Relaxed structures: HfPdCu

In HfPdCu, every Pd atom was replaced by Ag or Au. Each began in the structure of HfPdCu, and the atoms and the lattice relaxed within its symmetry.

HfPdCu (P4/nmm), relaxed in optB86b-vdW (VASP):
{"group": "P4/nmm", "origin": 2, "cell": {"a": 3.392, "c": 8.323}, "sites": [["Cu", "2c", 0.25, 0.25, 0.0736], ["Hf", "2c", 0.25, 0.25, 0.7515], ["Pd", "2c", 0.25, 0.25, 0.4035]]}

HfPdCu (P4/nmm), relaxed in TPSS (VASP):
{"group": "P4/nmm", "origin": 2, "cell": {"a": 3.379, "c": 8.346}, "sites": [["Cu", "2c", 0.25, 0.25, 0.0737], ["Hf", "2c", 0.25, 0.25, 0.7524], ["Pd", "2c", 0.25, 0.25, 0.4046]]}

HfPdCu (P4/nmm), relaxed in TM (VASP):
{"group": "P4/nmm", "origin": 2, "cell": {"a": 3.362, "c": 8.325}, "sites": [["Cu", "2c", 0.25, 0.25, 0.0729], ["Hf", "2c", 0.25, 0.25, 0.7528], ["Pd", "2c", 0.25, 0.25, 0.4047]]}

HfPdCu (P4/nmm), relaxed in HSE12+SOC (our DFT code):
{"group": "P4/nmm", "origin": 2, "cell": {"a": 3.398, "c": 8.387}, "sites": [["Cu", "2c", 0.25, 0.25, 0.0729], ["Hf", "2c", 0.25, 0.25, 0.7497], ["Pd", "2c", 0.25, 0.25, 0.4028]]}

HfAgCu (P4/nmm), relaxed in PBEsol (our DFT code):
{"group": "P4/nmm", "origin": 2, "cell": {"a": 3.371, "c": 8.621}, "sites": [["Ag", "2c", 0.25, 0.25, 0.4165], ["Cu", "2c", 0.25, 0.25, 0.0716], ["Hf", "2c", 0.25, 0.25, 0.7669]]}

HfAgCu (P4/nmm), relaxed in optB86b-vdW (VASP):
{"group": "P4/nmm", "origin": 2, "cell": {"a": 3.39, "c": 8.675}, "sites": [["Ag", "2c", 0.25, 0.25, 0.4161], ["Cu", "2c", 0.25, 0.25, 0.0722], ["Hf", "2c", 0.25, 0.25, 0.7669]]}

HfAgCu (P4/nmm), relaxed in TPSS (VASP):
{"group": "P4/nmm", "origin": 2, "cell": {"a": 3.377, "c": 8.704}, "sites": [["Ag", "2c", 0.25, 0.25, 0.4164], ["Cu", "2c", 0.25, 0.25, 0.0712], ["Hf", "2c", 0.25, 0.25, 0.7672]]}

HfAgCu (P4/nmm), relaxed in TM (VASP):
{"group": "P4/nmm", "origin": 2, "cell": {"a": 3.364, "c": 8.662}, "sites": [["Ag", "2c", 0.25, 0.25, 0.4168], ["Cu", "2c", 0.25, 0.25, 0.0718], ["Hf", "2c", 0.25, 0.25, 0.7672]]}

HfAgCu (P4/nmm), relaxed in HSE06 (our DFT code):
{"group": "P4/nmm", "origin": 2, "cell": {"a": 3.415, "c": 8.721}, "sites": [["Ag", "2c", 0.25, 0.25, 0.417], ["Cu", "2c", 0.25, 0.25, 0.0713], ["Hf", "2c", 0.25, 0.25, 0.7661]]}

HfAgCu (P4/nmm), relaxed in HSE12+SOC (our DFT code):
{"group": "P4/nmm", "origin": 2, "cell": {"a": 3.416, "c": 8.687}, "sites": [["Ag", "2c", 0.25, 0.25, 0.4171], ["Cu", "2c", 0.25, 0.25, 0.0718], ["Hf", "2c", 0.25, 0.25, 0.7656]]}

HfAuCu (P4/nmm), relaxed in PBEsol (our DFT code):
{"group": "P4/nmm", "origin": 2, "cell": {"a": 3.415, "c": 8.455}, "sites": [["Au", "2c", 0.25, 0.25, 0.4095], ["Cu", "2c", 0.25, 0.25, 0.071], ["Hf", "2c", 0.25, 0.25, 0.7616]]}

HfAuCu (P4/nmm), relaxed in optB86b-vdW (VASP):
{"group": "P4/nmm", "origin": 2, "cell": {"a": 3.435, "c": 8.509}, "sites": [["Au", "2c", 0.25, 0.25, 0.4084], ["Cu", "2c", 0.25, 0.25, 0.071], ["Hf", "2c", 0.25, 0.25, 0.7613]]}

HfAuCu (P4/nmm), relaxed in TPSS (VASP):
{"group": "P4/nmm", "origin": 2, "cell": {"a": 3.421, "c": 8.54}, "sites": [["Au", "2c", 0.25, 0.25, 0.4093], ["Cu", "2c", 0.25, 0.25, 0.0708], ["Hf", "2c", 0.25, 0.25, 0.7622]]}

HfAuCu (P4/nmm), relaxed in TM (VASP):
{"group": "P4/nmm", "origin": 2, "cell": {"a": 3.4, "c": 8.502}, "sites": [["Au", "2c", 0.25, 0.25, 0.41], ["Cu", "2c", 0.25, 0.25, 0.0696], ["Hf", "2c", 0.25, 0.25, 0.7621]]}

HfAuCu (P4/nmm), relaxed in HSE06 (our DFT code):
{"group": "P4/nmm", "origin": 2, "cell": {"a": 3.46, "c": 8.491}, "sites": [["Au", "2c", 0.25, 0.25, 0.4099], ["Cu", "2c", 0.25, 0.25, 0.0714], ["Hf", "2c", 0.25, 0.25, 0.7598]]}

HfAuCu (P4/nmm), relaxed in HSE12+SOC (our DFT code):
{"group": "P4/nmm", "origin": 2, "cell": {"a": 3.455, "c": 8.464}, "sites": [["Au", "2c", 0.25, 0.25, 0.4103], ["Cu", "2c", 0.25, 0.25, 0.0716], ["Hf", "2c", 0.25, 0.25, 0.7593]]}

HfAuCu (P4/nmm), held on the lattice of HfPdCu, relaxed in r2SCAN (our DFT code):
{"group": "P4/nmm", "origin": 2, "cell": {"a": 3.389, "c": 8.348}, "sites": [["Au", "2c", 0.25, 0.25, 0.4093], ["Cu", "2c", 0.25, 0.25, 0.0711], ["Hf", "2c", 0.25, 0.25, 0.7629]]}

HfAuCu (P4/nmm), held on the lattice of HfPdCu, relaxed in PBEsol (our DFT code):
{"group": "P4/nmm", "origin": 2, "cell": {"a": 3.372, "c": 8.281}, "sites": [["Au", "2c", 0.25, 0.25, 0.4099], ["Cu", "2c", 0.25, 0.25, 0.0716], ["Hf", "2c", 0.25, 0.25, 0.7629]]}

HfAuCu (P4/nmm), held on the lattice of HfPdCu, relaxed in optB86b-vdW (VASP):
{"group": "P4/nmm", "origin": 2, "cell": {"a": 3.392, "c": 8.323}, "sites": [["Au", "2c", 0.25, 0.25, 0.4089], ["Cu", "2c", 0.25, 0.25, 0.0717], ["Hf", "2c", 0.25, 0.25, 0.7626]]}

HfAuCu (P4/nmm), held on the lattice of HfPdCu, relaxed in TPSS (VASP):
{"group": "P4/nmm", "origin": 2, "cell": {"a": 3.379, "c": 8.347}, "sites": [["Au", "2c", 0.25, 0.25, 0.4096], ["Cu", "2c", 0.25, 0.25, 0.0716], ["Hf", "2c", 0.25, 0.25, 0.7634]]}

HfAuCu (P4/nmm), held on the lattice of HfPdCu, relaxed in TM (VASP):
{"group": "P4/nmm", "origin": 2, "cell": {"a": 3.362, "c": 8.326}, "sites": [["Au", "2c", 0.25, 0.25, 0.4102], ["Cu", "2c", 0.25, 0.25, 0.0708], ["Hf", "2c", 0.25, 0.25, 0.7631]]}

HfAuCu (P4/nmm), held on the lattice of HfPdCu, relaxed in HSE06 (our DFT code):
{"group": "P4/nmm", "origin": 2, "cell": {"a": 3.403, "c": 8.389}, "sites": [["Au", "2c", 0.25, 0.25, 0.4104], ["Cu", "2c", 0.25, 0.25, 0.071], ["Hf", "2c", 0.25, 0.25, 0.7614]]}

HfAuCu (P4/nmm), held on the lattice of HfPdCu, relaxed in HSE12+SOC (our DFT code):
{"group": "P4/nmm", "origin": 2, "cell": {"a": 3.399, "c": 8.386}, "sites": [["Au", "2c", 0.25, 0.25, 0.4107], ["Cu", "2c", 0.25, 0.25, 0.071], ["Hf", "2c", 0.25, 0.25, 0.7608]]}
